Relaxed structures: Sr2PdAuIn4

In Sr2PdAuIn4, every Pd atom was replaced by Li, Co or Cu. Each began in the structure of Sr2PdAuIn4, and the atoms and the lattice relaxed within its symmetry.

Sr2PdAuIn4 (Amm2), relaxed in r2SCAN+rVV10 (our DFT code) (doubtful: the k-mesh, or the interpolation on it, may be too coarse):
{"group": "Amm2", "cell": {"a": 7.797, "b": 4.579, "c": 11.073}, "sites": [["Au", "2b", 0.5, 0, 0.8442], ["In", "4c", 0.1922, 0, 0.7086], ["In", "4c", 0.2995, 0, 0.4147], ["Pd", "2a", 0, 0, 0.2779], ["Sr", "2a", 0, 0, 0.9978], ["Sr", "2b", 0.5, 0, 0.1284]]}

Sr2PdAuIn4 (Amm2), relaxed in HSE06 (our DFT code) (doubtful: the k-mesh, or the interpolation on it, may be too coarse):
{"group": "Amm2", "cell": {"a": 7.917, "b": 4.619, "c": 11.093}, "sites": [["Au", "2b", 0.5, 0, 0.8423], ["In", "4c", 0.1917, 0, 0.7103], ["In", "4c", 0.3004, 0, 0.4133], ["Pd", "2a", 0, 0, 0.2792], ["Sr", "2a", 0, 0, 0.9991], ["Sr", "2b", 0.5, 0, 0.1273]]}

Sr2PdAuIn4 (Amm2), relaxed in HISS (our DFT code) (doubtful: the k-mesh, or the interpolation on it, may be too coarse):
{"group": "Amm2", "cell": {"a": 7.879, "b": 4.626, "c": 11.022}, "sites": [["Au", "2b", 0.5, 0, 0.8428], ["In", "4c", 0.1917, 0, 0.7104], ["In", "4c", 0.3015, 0, 0.4131], ["Pd", "2a", 0, 0, 0.2787], ["Sr", "2a", 0, 0, 0.9987], ["Sr", "2b", 0.5, 0, 0.1277]]}

Sr2PdAuIn4 (Amm2), relaxed in WC (SIESTA) (doubtful: the k-mesh, or the interpolation on it, may be too coarse):
{"group": "Amm2", "cell": {"a": 7.795, "b": 4.624, "c": 10.914}, "sites": [["Au", "2b", 0.5, 0, 0.8476], ["In", "4c", 0.1926, 0, 0.7035], ["In", "4c", 0.2976, 0, 0.4191], ["Pd", "2a", 0, 0, 0.2754], ["Sr", "2a", 0, 0, 0.9927], ["Sr", "2b", 0.5, 0, 0.134]]}

Sr2LiAuIn4 (Amm2), relaxed in PBEsol (our DFT code):
{"group": "Amm2", "cell": {"a": 7.644, "b": 4.741, "c": 11.077}, "sites": [["Au", "2b", 0.5, 0, 0.852], ["In", "4c", 0.1946, 0, 0.699], ["In", "4c", 0.3034, 0, 0.4226], ["Li", "2a", 0, 0, 0.275], ["Sr", "2a", 0, 0, 0.9869], ["Sr", "2b", 0.5, 0, 0.1379]]}

Sr2LiAuIn4 (Amm2), relaxed in r2SCAN+rVV10 (our DFT code):
{"group": "Amm2", "cell": {"a": 7.661, "b": 4.767, "c": 11.157}, "sites": [["Au", "2b", 0.5, 0, 0.8525], ["In", "4c", 0.1941, 0, 0.6989], ["In", "4c", 0.3042, 0, 0.4225], ["Li", "2a", 0, 0, 0.2751], ["Sr", "2a", 0, 0, 0.9867], ["Sr", "2b", 0.5, 0, 0.1379]]}

Sr2LiAuIn4 (Amm2), relaxed in HISS (our DFT code) (doubtful: differences from other cells or methods may come from unequal k-meshes, smearings or other settings):
{"group": "Amm2", "cell": {"a": 7.724, "b": 4.767, "c": 11.315}, "sites": [["Au", "2b", 0.5, 0, 0.8504], ["In", "4c", 0.1937, 0, 0.702], ["In", "4c", 0.3049, 0, 0.4193], ["Li", "2a", 0, 0, 0.2776], ["Sr", "2a", 0, 0, 0.9898], ["Sr", "2b", 0.5, 0, 0.1346]]}

Sr2LiAuIn4 (Amm2), relaxed in WC (SIESTA) (doubtful: differences from other cells or methods may come from unequal k-meshes, smearings or other settings):
{"group": "Amm2", "cell": {"a": 7.61, "b": 4.812, "c": 11.095}, "sites": [["Au", "2b", 0.5, 0, 0.8561], ["In", "4c", 0.1949, 0, 0.6952], ["In", "4c", 0.3021, 0, 0.4264], ["Li", "2a", 0, 0, 0.2712], ["Sr", "2a", 0, 0, 0.9812], ["Sr", "2b", 0.5, 0, 0.1433]]}

Sr2CoAuIn4 (Amm2), relaxed in PBEsol (our DFT code) (doubtful: the k-mesh, or the interpolation on it, may be too coarse):
{"group": "Amm2", "cell": {"a": 7.832, "b": 4.404, "c": 11.089}, "sites": [["Au", "2b", 0.5, 0, 0.8398], ["Co", "2a", 0, 0, 0.2805], ["In", "4c", 0.1842, 0, 0.7163], ["In", "4c", 0.2876, 0, 0.4066], ["Sr", "2a", 0, 0, 0.0071], ["Sr", "2b", 0.5, 0, 0.1218]]}

Sr2CoAuIn4 (Amm2), relaxed in r2SCAN+rVV10 (our DFT code) (doubtful: the k-mesh, or the interpolation on it, may be too coarse):
{"group": "Amm2", "cell": {"a": 7.85, "b": 4.415, "c": 11.216}, "sites": [["Au", "2b", 0.5, 0, 0.8396], ["Co", "2a", 0, 0, 0.2808], ["In", "4c", 0.1838, 0, 0.7181], ["In", "4c", 0.2876, 0, 0.4047], ["Sr", "2a", 0, 0, 0.0085], ["Sr", "2b", 0.5, 0, 0.1205]]}

Sr2CoAuIn4 (Amm2), relaxed in HSE06 (our DFT code) (doubtful: the k-mesh, or the interpolation on it, may be too coarse):
{"group": "Amm2", "cell": {"a": 8.051, "b": 4.443, "c": 11.077}, "sites": [["Au", "2b", 0.5, 0, 0.8374], ["Co", "2a", 0, 0, 0.2807], ["In", "4c", 0.1822, 0, 0.7207], ["In", "4c", 0.2843, 0, 0.403], ["Sr", "2a", 0, 0, 0.0104], ["Sr", "2b", 0.5, 0, 0.1192]]}

Sr2CoAuIn4 (Amm2), relaxed in HISS (our DFT code) (doubtful: the k-mesh, or the interpolation on it, may be too coarse):
{"group": "Amm2", "cell": {"a": 8.057, "b": 4.419, "c": 11.031}, "sites": [["Au", "2b", 0.5, 0, 0.8366], ["Co", "2a", 0, 0, 0.2808], ["In", "4c", 0.182, 0, 0.7223], ["In", "4c", 0.2834, 0, 0.4015], ["Sr", "2a", 0, 0, 0.0118], ["Sr", "2b", 0.5, 0, 0.1182]]}

Sr2CoAuIn4 (Amm2), relaxed in WC (SIESTA) (doubtful: the k-mesh, or the interpolation on it, may be too coarse):
{"group": "Amm2", "cell": {"a": 7.878, "b": 4.431, "c": 11.026}, "sites": [["Au", "2b", 0.5, 0, 0.8422], ["Co", "2a", 0, 0, 0.279], ["In", "4c", 0.1842, 0, 0.7131], ["In", "4c", 0.2845, 0, 0.409], ["Sr", "2a", 0, 0, 0.0049], ["Sr", "2b", 0.5, 0, 0.1248]]}

Sr2CuAuIn4 (Amm2), relaxed in PBEsol (our DFT code) (doubtful: the k-mesh, or the interpolation on it, may be too coarse):
{"group": "Amm2", "cell": {"a": 7.664, "b": 4.525, "c": 11.19}, "sites": [["Au", "2b", 0.5, 0, 0.8454], ["Cu", "2a", 0, 0, 0.2803], ["In", "4c", 0.1904, 0, 0.7071], ["In", "4c", 0.2958, 0, 0.4146], ["Sr", "2a", 0, 0, 0.9977], ["Sr", "2b", 0.5, 0, 0.1282]]}

Sr2CuAuIn4 (Amm2), relaxed in r2SCAN+rVV10 (our DFT code) (doubtful: the k-mesh, or the interpolation on it, may be too coarse):
{"group": "Amm2", "cell": {"a": 7.696, "b": 4.527, "c": 11.309}, "sites": [["Au", "2b", 0.5, 0, 0.8447], ["Cu", "2a", 0, 0, 0.2811], ["In", "4c", 0.1898, 0, 0.7091], ["In", "4c", 0.2963, 0, 0.4125], ["Sr", "2a", 0, 0, 0.9995], ["Sr", "2b", 0.5, 0, 0.1265]]}

Sr2CuAuIn4 (Amm2), relaxed in HSE06 (our DFT code) (doubtful: the k-mesh, or the interpolation on it, may be too coarse):
{"group": "Amm2", "cell": {"a": 7.721, "b": 4.609, "c": 11.432}, "sites": [["Au", "2b", 0.5, 0, 0.8456], ["Cu", "2a", 0, 0, 0.2805], ["In", "4c", 0.1907, 0, 0.7098], ["In", "4c", 0.2977, 0, 0.4117], ["Sr", "2a", 0, 0, 0.9993], ["Sr", "2b", 0.5, 0, 0.1266]]}

Sr2CuAuIn4 (Amm2), relaxed in HISS (our DFT code) (doubtful: the k-mesh, or the interpolation on it, may be too coarse):
{"group": "Amm2", "cell": {"a": 7.695, "b": 4.595, "c": 11.423}, "sites": [["Au", "2b", 0.5, 0, 0.8452], ["Cu", "2a", 0, 0, 0.2809], ["In", "4c", 0.1903, 0, 0.7108], ["In", "4c", 0.2983, 0, 0.4108], ["Sr", "2a", 0, 0, 0.9998], ["Sr", "2b", 0.5, 0, 0.126]]}

Sr2CuAuIn4 (Amm2), relaxed in WC (SIESTA) (doubtful: the k-mesh, or the interpolation on it, may be too coarse):
{"group": "Amm2", "cell": {"a": 7.593, "b": 4.646, "c": 11.054}, "sites": [["Au", "2b", 0.5, 0, 0.8522], ["Cu", "2a", 0, 0, 0.2743], ["In", "4c", 0.1921, 0, 0.7006], ["In", "4c", 0.2948, 0, 0.4204], ["Sr", "2a", 0, 0, 0.9895], ["Sr", "2b", 0.5, 0, 0.1369]]}
